Relaxed structures: Nb2W3Si3C8

The amount of Ga in Nb2W3Si3C8 was varied, by putting it in place of one Si atom (site 1 of 3) in cells of 64 and 32 atoms. In each cell the atoms and the lattice relaxed.

Nb2W3Si3C8 (P3m1), relaxed in r2SCAN+D3(BJ):
{"group": "P3m1", "cell": {"a": 3.161, "c": 22.394}, "sites": [["C", "1a", 0, 0, 0.0041], ["C", "1a", 0, 0, 0.2531], ["C", "1a", 0, 0, 0.5124], ["C", "1a", 0, 0, 0.759], ["C", "1b", "1/3", "2/3", 0.1148], ["C", "1b", "1/3", "2/3", 0.6222], ["C", "1c", "2/3", "1/3", 0.3789], ["C", "1c", "2/3", "1/3", 0.87], ["Nb", "1b", "1/3", "2/3", 0.2125], ["Nb", "1b", "1/3", "2/3", 0.7179], ["Si", "1a", 0, 0, 0.0913], ["Si", "1a", 0, 0, 0.5964], ["Si", "1a", 0, 0, 0.8444], ["W", "1a", 0, 0, 0.3426], ["W", "1c", "2/3", "1/3", 0.4678], ["W", "1c", "2/3", "1/3", 0.9644]]}

Nb2W3Si3C8 (P3m1), relaxed in HISS+SOC:
{"group": "P3m1", "cell": {"a": 3.158, "c": 22.219}, "sites": [["C", "1a", 0, 0, 0.004], ["C", "1a", 0, 0, 0.2525], ["C", "1a", 0, 0, 0.5122], ["C", "1a", 0, 0, 0.7579], ["C", "1b", "1/3", "2/3", 0.1157], ["C", "1b", "1/3", "2/3", 0.6227], ["C", "1c", "2/3", "1/3", 0.378], ["C", "1c", "2/3", "1/3", 0.8697], ["Nb", "1b", "1/3", "2/3", 0.2143], ["Nb", "1b", "1/3", "2/3", 0.7181], ["Si", "1a", 0, 0, 0.0922], ["Si", "1a", 0, 0, 0.596], ["Si", "1a", 0, 0, 0.8443], ["W", "1a", 0, 0, 0.3424], ["W", "1c", "2/3", "1/3", 0.4674], ["W", "1c", "2/3", "1/3", 0.9646]]}

Ga substituting for Si (site 1 of 3) in Nb2W3Si3C8 (P3m1), 8.33% Ga, relaxed in r2SCAN:
{"group": "P3m1", "cell": {"a": 6.366, "c": 22.416}, "sites": [["C", "1a", 0, 0, 0.2508], ["C", "1a", 0, 0, 0.5114], ["C", "1a", 0, 0, 0.759], ["C", "1a", 0, 0, 0.9952], ["C", "1b", "1/3", "2/3", 0.3773], ["C", "1b", "1/3", "2/3", 0.8698], ["C", "1c", "2/3", "1/3", 0.1156], ["C", "1c", "2/3", "1/3", 0.6219], ["C", "3d", 0.0002, 0.5001, 0.7584], ["C", "3d", 0.0031, 0.5016, 0.5119], ["C", "3d", 0.0042, 0.5021, 0.0051], ["C", "3d", 0.1665, 0.333, 0.6219], ["C", "3d", 0.1742, 0.3483, 0.1174], ["C", "3d", 0.3263, 0.1631, 0.3795], ["C", "3d", 0.3337, 0.1669, 0.87], ["C", "3d", 0.5011, 0.0023, 0.2537], ["Ga", "1a", 0, 0, 0.093], ["Nb", "1c", "2/3", "1/3", 0.2128], ["Nb", "1c", "2/3", "1/3", 0.7179], ["Nb", "3d", 0.1666, 0.3331, 0.718], ["Nb", "3d", 0.1687, 0.3375, 0.2124], ["Si", "1a", 0, 0, 0.596], ["Si", "1a", 0, 0, 0.844], ["Si", "3d", 0.0003, 0.5002, 0.5962], ["Si", "3d", 0.001, 0.5005, 0.8441], ["Si", "3d", 0.0036, 0.5018, 0.0928], ["W", "1a", 0, 0, 0.3402], ["W", "1b", "1/3", "2/3", 0.4664], ["W", "1b", "1/3", "2/3", 0.9647], ["W", "3d", 0.3362, 0.1681, 0.4683], ["W", "3d", 0.3427, 0.1713, 0.9642], ["W", "3d", 0.5022, 0.0044, 0.3434]]}

Ga substituting for Si (site 1 of 3) in Nb2W3Si3C8 (P3m1), 8.33% Ga, relaxed in PBEsol:
{"group": "P3m1", "cell": {"a": 6.326, "c": 22.41}, "sites": [["C", "1a", 0, 0, 0.2502], ["C", "1a", 0, 0, 0.5121], ["C", "1a", 0, 0, 0.7591], ["C", "1a", 0, 0, 0.9959], ["C", "1b", "1/3", "2/3", 0.3768], ["C", "1b", "1/3", "2/3", 0.87], ["C", "1c", "2/3", "1/3", 0.1156], ["C", "1c", "2/3", "1/3", 0.6222], ["C", "3d", 0.0002, 0.5001, 0.7585], ["C", "3d", 0.0034, 0.5017, 0.5121], ["C", "3d", 0.0038, 0.5019, 0.0051], ["C", "3d", 0.1667, 0.3333, 0.6223], ["C", "3d", 0.174, 0.348, 0.1173], ["C", "3d", 0.3243, 0.1621, 0.3801], ["C", "3d", 0.3337, 0.1669, 0.8702], ["C", "3d", 0.501, 0.002, 0.2538], ["Ga", "1a", 0, 0, 0.0928], ["Nb", "1c", "2/3", "1/3", 0.2121], ["Nb", "1c", "2/3", "1/3", 0.7176], ["Nb", "3d", 0.1664, 0.3329, 0.7177], ["Nb", "3d", 0.169, 0.338, 0.2114], ["Si", "1a", 0, 0, 0.5969], ["Si", "1a", 0, 0, 0.8441], ["Si", "3d", 0.0003, 0.5001, 0.5966], ["Si", "3d", 0.0009, 0.5005, 0.8443], ["Si", "3d", 0.0027, 0.5014, 0.0927], ["W", "1a", 0, 0, 0.3394], ["W", "1b", "1/3", "2/3", 0.4657], ["W", "1b", "1/3", "2/3", 0.9643], ["W", "3d", 0.335, 0.1675, 0.4687], ["W", "3d", 0.3421, 0.171, 0.9638], ["W", "3d", 0.5033, 0.0065, 0.3432]]}

Ga substituting for Si (site 1 of 3) in Nb2W3Si3C8 (P3m1), 8.33% Ga, relaxed in r2SCAN+D3(BJ):
{"group": "P3m1", "cell": {"a": 6.34, "c": 22.372}, "sites": [["C", "1a", 0, 0, 0.2509], ["C", "1a", 0, 0, 0.5121], ["C", "1a", 0, 0, 0.7591], ["C", "1a", 0, 0, 0.9954], ["C", "1b", "1/3", "2/3", 0.3775], ["C", "1b", "1/3", "2/3", 0.8696], ["C", "1c", "2/3", "1/3", 0.1155], ["C", "1c", "2/3", "1/3", 0.622], ["C", "3d", 0.0001, 0.5001, 0.7586], ["C", "3d", 0.0025, 0.5013, 0.5123], ["C", "3d", 0.0041, 0.5021, 0.0053], ["C", "3d", 0.1666, 0.3332, 0.6221], ["C", "3d", 0.1741, 0.3481, 0.1171], ["C", "3d", 0.3269, 0.1635, 0.3797], ["C", "3d", 0.3336, 0.1668, 0.8698], ["C", "3d", 0.5006, 0.0013, 0.2535], ["Ga", "1a", 0, 0, 0.0924], ["Nb", "1c", "2/3", "1/3", 0.2126], ["Nb", "1c", "2/3", "1/3", 0.7178], ["Nb", "3d", 0.1666, 0.3332, 0.718], ["Nb", "3d", 0.1685, 0.337, 0.2118], ["Si", "1a", 0, 0, 0.5964], ["Si", "1a", 0, 0, 0.844], ["Si", "3d", 0.0003, 0.5001, 0.5964], ["Si", "3d", 0.0009, 0.5005, 0.8442], ["Si", "3d", 0.0033, 0.5017, 0.0926], ["W", "1a", 0, 0, 0.3402], ["W", "1b", "1/3", "2/3", 0.4666], ["W", "1b", "1/3", "2/3", 0.9646], ["W", "3d", 0.335, 0.1675, 0.4685], ["W", "3d", 0.3428, 0.1714, 0.9641], ["W", "3d", 0.5023, 0.0046, 0.3431]]}

Ga substituting for Si (site 1 of 3) in Nb2W3Si3C8 (P3m1), 8.33% Ga, relaxed in HISS+SOC:
{"group": "P3m1", "cell": {"a": 6.335, "c": 22.202}, "sites": [["C", "1a", 0, 0, 0.2499], ["C", "1a", 0, 0, 0.5111], ["C", "1a", 0, 0, 0.758], ["C", "1a", 0, 0, 0.9934], ["C", "1b", "1/3", "2/3", 0.3763], ["C", "1b", "1/3", "2/3", 0.8691], ["C", "1c", "2/3", "1/3", 0.1165], ["C", "1c", "2/3", "1/3", 0.6224], ["C", "3d", 0.0038, 0.5019, 0.512], ["C", "3d", 0.0055, 0.5027, 0.0055], ["C", "3d", 0.1664, 0.3328, 0.6225], ["C", "3d", 0.1741, 0.3481, 0.1183], ["C", "3d", 0.3245, 0.1623, 0.3788], ["C", "3d", 0.3338, 0.1669, 0.8694], ["C", "3d", 0.5001, 0.0001, 0.7574], ["C", "3d", 0.5013, 0.0025, 0.2531], ["Ga", "1a", 0, 0, 0.0944], ["Nb", "1c", "2/3", "1/3", 0.2141], ["Nb", "1c", "2/3", "1/3", 0.7179], ["Nb", "3d", 0.1667, 0.3335, 0.7181], ["Nb", "3d", 0.1688, 0.3377, 0.2138], ["Si", "1a", 0, 0, 0.5956], ["Si", "1a", 0, 0, 0.8439], ["Si", "3d", 0.0002, 0.5001, 0.596], ["Si", "3d", 0.0011, 0.5005, 0.8441], ["Si", "3d", 0.0039, 0.5019, 0.0937], ["W", "1a", 0, 0, 0.3395], ["W", "1b", "1/3", "2/3", 0.4656], ["W", "1b", "1/3", "2/3", 0.9647], ["W", "3d", 0.3376, 0.1688, 0.4681], ["W", "3d", 0.345, 0.1725, 0.9643], ["W", "3d", 0.5027, 0.0054, 0.3434]]}

Ga substituting for Si (site 1 of 3) in Nb2W3Si3C8 (P3m1), 16.7% Ga, relaxed in r2SCAN (doubtful):
32
Lattice="3.2039 0 0 -1.6019 2.7746 0 0 0 44.6218" pbc="T T T"
Ga 0 0 2.151
C 0 1.85 2.78
Nb 0 1.85 4.774
C 0 0 5.681
W 0 0 7.694
C 1.602 0.925 8.45
W 1.602 0.925 10.441
C 0 0 11.417
Si 0 0 13.311
C 0 1.85 13.886
Nb 0 1.85 16.036
C 0 0 16.934
Si 0 0 18.848
C 1.602 0.925 19.431
W 1.602 0.925 21.541
C 0 0 22.406
Si 0 0 24.368
C 0 1.85 24.896
Nb 0 1.85 27.098
C 0 0 27.949
W 0 0 29.967
C 1.602 0.925 30.699
W 1.602 0.925 32.695
C 0 0 33.677
Si 0 0 35.565
C 0 1.85 36.144
Nb 0 1.85 38.292
C 0 0 39.192
Si 0 0 41.097
C 1.602 0.925 41.683
W 1.602 0.925 43.793
C 0 0 44.608

Ga substituting for Si (site 1 of 3) in Nb2W3Si3C8 (P3m1), 16.7% Ga, relaxed in PBEsol:
32
Lattice="3.1814 0 0 -1.5907 2.7552 0 0 0 44.6541" pbc="T T T"
Ga 0 0 2.133
C 0 1.837 2.773
Nb 0 1.837 4.758
C 0 0 5.684
W 0 0 7.686
C 1.591 0.918 8.474
W 1.591 0.918 10.46
C 0 0 11.439
Si 0 0 13.337
C 0 1.837 13.906
Nb 0 1.837 16.043
C 0 0 16.949
Si 0 0 18.867
C 1.591 0.918 19.447
W 1.591 0.918 21.546
C 0 0 22.422
Si 0 0 24.385
C 0 1.837 24.909
Nb 0 1.837 27.086
C 0 0 27.968
W 0 0 29.975
C 1.591 0.918 30.738
W 1.591 0.918 32.726
C 0 0 33.711
Si 0 0 35.606
C 0 1.837 36.178
Nb 0 1.837 38.313
C 0 0 39.221
Si 0 0 41.131
C 1.591 0.918 41.714
W 1.591 0.918 43.813
C 0 0 44.649

Ga substituting for Si (site 1 of 3) in Nb2W3Si3C8 (P3m1), 16.7% Ga, relaxed in r2SCAN+D3(BJ):
32
Lattice="3.1903 0 0 -1.5951 2.7629 0 0 0 44.5518" pbc="T T T"
Ga 0 0 2.135
C 0 1.842 2.766
Nb 0 1.842 4.754
C 0 0 5.668
W 0 0 7.674
C 1.595 0.921 8.445
W 1.595 0.921 10.432
C 0 0 11.41
Si 0 0 13.296
C 0 1.842 13.868
Nb 0 1.842 16.011
C 0 0 16.911
Si 0 0 18.819
C 1.595 0.921 19.397
W 1.595 0.921 21.504
C 0 0 22.372
Si 0 0 24.326
C 0 1.842 24.849
Nb 0 1.842 27.041
C 0 0 27.902
W 0 0 29.913
C 1.595 0.921 30.662
W 1.595 0.921 32.652
C 0 0 33.635
Si 0 0 35.517
C 0 1.842 36.091
Nb 0 1.842 38.232
C 0 0 39.135
Si 0 0 41.035
C 1.595 0.921 41.616
W 1.595 0.921 43.722
C 0 0 44.543

Ga substituting for Si (site 1 of 3) in Nb2W3Si3C8 (P3m1), 16.7% Ga, relaxed in HISS+SOC:
32
Lattice="3.1893 0 0 -1.5946 2.762 0 0 0 44.1891" pbc="T T T"
Ga 0 0 2.162
C 0 1.841 2.765
Nb 0 1.841 4.742
C 0 0 5.612
W 0 0 7.619
C 1.595 0.921 8.356
W 1.595 0.921 10.333
C 0 0 11.309
Si 0 0 13.186
C 0 1.841 13.768
Nb 0 1.841 15.891
C 0 0 16.758
Si 0 0 18.669
C 1.595 0.921 19.24
W 1.595 0.921 21.341
C 0 0 22.193
Si 0 0 24.155
C 0 1.841 24.673
Nb 0 1.841 26.87
C 0 0 27.673
W 0 0 29.681
C 1.595 0.921 30.382
W 1.595 0.921 32.366
C 0 0 33.338
Si 0 0 35.209
C 0 1.841 35.795
Nb 0 1.841 37.916
C 0 0 38.79
Si 0 0 40.686
C 1.595 0.921 41.264
W 1.595 0.921 43.36
C 0 0 44.152

Ga substituting for Si (site 1 of 3) in Nb2W3Si3C8 (P3m1), 16.7% Ga, relaxed in HSE06:
32
Lattice="3.2012 0 0 -1.6006 2.7723 0 0 0 44.3232" pbc="T T T"
Ga 0 0 2.165
C 0 1.848 2.791
Nb 0 1.848 4.772
C 0 0 5.648
W 0 0 7.665
C 1.601 0.924 8.37
W 1.601 0.924 10.35
C 0 0 11.328
Si 0 0 13.218
C 0 1.848 13.798
Nb 0 1.848 15.928
C 0 0 16.801
Si 0 0 18.725
C 1.601 0.924 19.299
W 1.601 0.924 21.402
C 0 0 22.262
Si 0 0 24.232
C 0 1.848 24.755
Nb 0 1.848 26.949
C 0 0 27.763
W 0 0 29.782
C 1.601 0.924 30.467
W 1.601 0.924 32.456
C 0 0 33.432
Si 0 0 35.315
C 0 1.848 35.9
Nb 0 1.848 38.026
C 0 0 38.906
Si 0 0 40.813
C 1.601 0.924 41.394
W 1.601 0.924 43.494
C 0 0 44.296
